Orthorhombic SrPbOSe2 from first principles

This crystal was built from SrGeOSe2 (P212121) by replacing Ge by Pb.

The geometry is from r2SCAN (our DFT code, 500 eV cutoff) under symmetry constraints. Values from PBEsol (our DFT code), the machine-learned potential MACE-MPA-0 and r2SCAN+rVV10 (our DFT code) follow a separate relaxation.

Computing times, on virtual CPUs of a shared Intel Xeon server
Method | k-points | One run
r2SCAN (our DFT code) | 6×4×2 | 8 min on 6 CPUs
r2SCAN (VASP) | 6×4×2 | not given
PBEsol (our DFT code) | 6×4×2 | 1.7 min on 6 CPUs
r2SCAN+rVV10 (our DFT code) | 6×4×2 | 2.8 min on 4 CPUs
HSE06 (our DFT code) | 6×4×2 | 7.4 min on 8 CPUs
MACE-MPA-0 | n/a | 1.2 s on 1 CPU
One run is the wall time to compute the 20-atom cell from scratch, at fixed geometry with those k-points, plus any analysis of its bands, orbitals and charges, which differs between methods.

An atom moved by 1.0 Å as the cell relaxed, so its bonds may not be those that it was built with. The cell's proportions changed by 36% as it relaxed. Spin-orbit coupling is left out of the properties listed below, though the crystal holds Pb.

data_SrPbOSe2
_symmetry_space_group_name_H-M 'Pnma'
_symmetry_Int_Tables_number 62
_cell_length_a 7.847
_cell_length_b 4.116
_cell_length_c 15.266
_cell_angle_alpha 90
_cell_angle_beta 90
_cell_angle_gamma 90
loop_
_atom_site_label
_atom_site_fract_x
_atom_site_fract_y
_atom_site_fract_z
O1 0.4641 0.25 0.0641
Pb1 0.1119 0.75 0.4198
Se1 0.0371 0.25 0.7518
Se2 0.4155 0.25 0.4787
Sr1 0.2217 0.25 0.1681

Method | Band gap (eV) | Formation energy (eV/atom) | Volume per atom (Å³)
r2SCAN | 0.03 | −1.326 | 24.66
PBEsol | 0.09 | −1.188 | 23.59
MACE-MPA-0 | n/a | −1.262 | 25.61
r2SCAN+rVV10 | n/a | −1.351 | 23.92

The r2SCAN gap is so narrow that the bands may be crossed or inverted.